Relaxed structures: TaV2Mn3

One point defect at a time was put into TaV2Mn3: V vacancy; Ta-on-V antisite; Mn vacancy (next to 6 Mn, 4 Ta and 4 V). The perfect cell has 24 atoms. Its lattice was held, and the atoms relaxed.

TaV2Mn3 (P4/mmm), relaxed in r2SCAN (our DFT code):
{"group": "P4/mmm", "cell": {"a": 2.924, "c": 8.774}, "sites": [["Mn", "1d", 0.5, 0.5, 0.5], ["Mn", "2h", 0.5, 0.5, 0.1789], ["Ta", "1a", 0, 0, 0], ["V", "2g", 0, 0, 0.3387]]}

TaV2Mn3 (P4/mmm), relaxed in SG4 (VASP):
{"group": "P4/mmm", "cell": {"a": 2.91, "c": 8.741}, "sites": [["Mn", "1d", 0.5, 0.5, 0.5], ["Mn", "2h", 0.5, 0.5, 0.1795], ["Ta", "1a", 0, 0, 0], ["V", "2g", 0, 0, 0.3389]]}

TaV2Mn3 (P4/mmm), relaxed in r2SCAN+rVV10 (our DFT code):
{"group": "P4/mmm", "cell": {"a": 2.916, "c": 8.752}, "sites": [["Mn", "1d", 0.5, 0.5, 0.5], ["Mn", "2h", 0.5, 0.5, 0.1789], ["Ta", "1a", 0, 0, 0], ["V", "2g", 0, 0, 0.3387]]}

A neutral V vacancy in TaV2Mn3 (P4/mmm), 24-atom cell, spin-polarized, relaxed in r2SCAN (our DFT code) (doubtful):
{"group": "I4mm", "cell": {"a": 5.848, "c": 17.549}, "sites": [["Mn", "8c", 0.244, 0.244, 0.2482], ["Mn", "8c", 0.2472, 0.2472, 0.0908], ["Mn", "8c", 0.2495, 0.2495, 0.9107], ["Ta", "2a", 0, 0, 0.0001], ["Ta", "2a", 0, 0, 0.4991], ["Ta", "4b", 0, 0.5, 0.4998], ["V", "2a", 0, 0, 0.3325], ["V", "2a", 0, 0, 0.6686], ["V", "2a", 0, 0, 0.8323], ["V", "4b", 0, 0.5, 0.1679], ["V", "4b", 0, 0.5, 0.3321]]}

A neutral V vacancy in TaV2Mn3 (P4/mmm), 24-atom cell, spin-polarized, relaxed in PBEsol (our DFT code):
{"group": "I4mm", "cell": {"a": 5.809, "c": 17.455}, "sites": [["Mn", "8c", 0.2477, 0.2477, 0.5913], ["Mn", "8c", 0.2493, 0.2493, 0.9099], ["Mn", "8c", 0.2494, 0.2494, 0.7494], ["Ta", "2a", 0, 0, 0.004], ["Ta", "2a", 0, 0, 0.4988], ["Ta", "4b", 0, 0.5, 0.0007], ["V", "2a", 0, 0, 0.326], ["V", "2a", 0, 0, 0.6693], ["V", "2a", 0, 0, 0.831], ["V", "4b", 0, 0.5, 0.1691], ["V", "4b", 0, 0.5, 0.3299]]}

A neutral V vacancy in TaV2Mn3 (P4/mmm), 24-atom cell, spin-polarized, relaxed in r2SCAN+rVV10 (our DFT code) (doubtful):
{"group": "I4mm", "cell": {"a": 5.832, "c": 17.504}, "sites": [["Mn", "8c", 0.244, 0.244, 0.2482], ["Mn", "8c", 0.2472, 0.2472, 0.0909], ["Mn", "8c", 0.2494, 0.2494, 0.9106], ["Ta", "2a", 0, 0, 0.0002], ["Ta", "2a", 0, 0, 0.4991], ["Ta", "4b", 0, 0.5, 0.4998], ["V", "2a", 0, 0, 0.3322], ["V", "2a", 0, 0, 0.6686], ["V", "2a", 0, 0, 0.8322], ["V", "4b", 0, 0.5, 0.1679], ["V", "4b", 0, 0.5, 0.332]]}

A neutral Ta-on-V antisite in TaV2Mn3 (P4/mmm), 24-atom cell, relaxed in r2SCAN (our DFT code):
{"group": "I4mm", "cell": {"a": 5.848, "c": 17.549}, "sites": [["Mn", "8c", 0.246, 0.246, 0.7514], ["Mn", "8c", 0.2469, 0.2469, 0.5879], ["Mn", "8c", 0.2497, 0.2497, 0.4107], ["Ta", "2a", 0, 0, 0.1697], ["Ta", "2a", 0, 0, 0.4999], ["Ta", "2a", 0, 0, 0.9984], ["Ta", "4b", 0, 0.5, 0.4995], ["V", "2a", 0, 0, 0.3328], ["V", "2a", 0, 0, 0.6691], ["V", "2a", 0, 0, 0.8305], ["V", "4b", 0, 0.5, 0.1692], ["V", "4b", 0, 0.5, 0.3311]]}

A neutral Ta-on-V antisite in TaV2Mn3 (P4/mmm), 24-atom cell, relaxed in PBEsol (our DFT code):
{"group": "I4mm", "cell": {"a": 5.809, "c": 17.455}, "sites": [["Mn", "8c", 0.2457, 0.2457, 0.7514], ["Mn", "8c", 0.2468, 0.2468, 0.5882], ["Mn", "8c", 0.2496, 0.2496, 0.4104], ["Ta", "2a", 0, 0, 0.1699], ["Ta", "2a", 0, 0, 0.4999], ["Ta", "2a", 0, 0, 0.9983], ["Ta", "4b", 0, 0.5, 0.4995], ["V", "2a", 0, 0, 0.3328], ["V", "2a", 0, 0, 0.6692], ["V", "2a", 0, 0, 0.8303], ["V", "4b", 0, 0.5, 0.1693], ["V", "4b", 0, 0.5, 0.331]]}

A neutral Ta-on-V antisite in TaV2Mn3 (P4/mmm), 24-atom cell, relaxed in r2SCAN+rVV10 (our DFT code):
{"group": "I4mm", "cell": {"a": 5.832, "c": 17.504}, "sites": [["Mn", "8c", 0.246, 0.246, 0.7514], ["Mn", "8c", 0.2469, 0.2469, 0.5879], ["Mn", "8c", 0.2497, 0.2497, 0.4107], ["Ta", "2a", 0, 0, 0.1697], ["Ta", "2a", 0, 0, 0.4999], ["Ta", "2a", 0, 0, 0.9984], ["Ta", "4b", 0, 0.5, 0.4995], ["V", "2a", 0, 0, 0.3328], ["V", "2a", 0, 0, 0.6691], ["V", "2a", 0, 0, 0.8305], ["V", "4b", 0, 0.5, 0.1692], ["V", "4b", 0, 0.5, 0.3311]]}

A neutral Mn vacancy (next to 6 Mn, 4 Ta and 4 V) in TaV2Mn3 (P4/mmm), 24-atom cell, relaxed in r2SCAN (our DFT code):
{"group": "I4mm", "cell": {"a": 5.848, "c": 17.549}, "sites": [["Mn", "2a", 0, 0, 0.1587], ["Mn", "2a", 0, 0, 0.4999], ["Mn", "2a", 0, 0, 0.6621], ["Mn", "2a", 0, 0, 0.8386], ["Mn", "2a", 0, 0, 0.9985], ["Mn", "4b", 0, 0.5, 0.1609], ["Mn", "4b", 0, 0.5, 0.3393], ["Mn", "4b", 0, 0.5, 0.4997], ["Ta", "8c", 0.2463, 0.2463, 0.2515], ["V", "8c", 0.2466, 0.2466, 0.4183], ["V", "8c", 0.2499, 0.2499, 0.0808]]}

A neutral Mn vacancy (next to 6 Mn, 4 Ta and 4 V) in TaV2Mn3 (P4/mmm), 24-atom cell, relaxed in PBEsol (our DFT code):
{"group": "I4mm", "cell": {"a": 5.809, "c": 17.455}, "sites": [["Mn", "2a", 0, 0, 0.1583], ["Mn", "2a", 0, 0, 0.5001], ["Mn", "2a", 0, 0, 0.6621], ["Mn", "2a", 0, 0, 0.8391], ["Mn", "2a", 0, 0, 0.9982], ["Mn", "4b", 0, 0.5, 0.1605], ["Mn", "4b", 0, 0.5, 0.3398], ["Mn", "4b", 0, 0.5, 0.4997], ["Ta", "8c", 0.2462, 0.2462, 0.2515], ["V", "8c", 0.2464, 0.2464, 0.4184], ["V", "8c", 0.2499, 0.2499, 0.0807]]}

A neutral Mn vacancy (next to 6 Mn, 4 Ta and 4 V) in TaV2Mn3 (P4/mmm), 24-atom cell, relaxed in SG4 (VASP):
{"group": "I4mm", "cell": {"a": 5.819, "c": 17.482}, "sites": [["Mn", "2a", 0, 0, 0.1583], ["Mn", "2a", 0, 0, 0.5002], ["Mn", "2a", 0, 0, 0.6621], ["Mn", "2a", 0, 0, 0.839], ["Mn", "2a", 0, 0, 0.9982], ["Mn", "4b", 0, 0.5, 0.1606], ["Mn", "4b", 0, 0.5, 0.3397], ["Mn", "4b", 0, 0.5, 0.4997], ["Ta", "8c", 0.2462, 0.2462, 0.2516], ["V", "8c", 0.2462, 0.2462, 0.4183], ["V", "8c", 0.2499, 0.2499, 0.0807]]}

A neutral Mn vacancy (next to 6 Mn, 4 Ta and 4 V) in TaV2Mn3 (P4/mmm), 24-atom cell, relaxed in r2SCAN+rVV10 (our DFT code):
{"group": "I4mm", "cell": {"a": 5.832, "c": 17.504}, "sites": [["Mn", "2a", 0, 0, 0.1587], ["Mn", "2a", 0, 0, 0.4999], ["Mn", "2a", 0, 0, 0.6621], ["Mn", "2a", 0, 0, 0.8387], ["Mn", "2a", 0, 0, 0.9985], ["Mn", "4b", 0, 0.5, 0.1609], ["Mn", "4b", 0, 0.5, 0.3394], ["Mn", "4b", 0, 0.5, 0.4997], ["Ta", "8c", 0.2462, 0.2462, 0.2515], ["V", "8c", 0.2465, 0.2465, 0.4183], ["V", "8c", 0.2499, 0.2499, 0.0808]]}
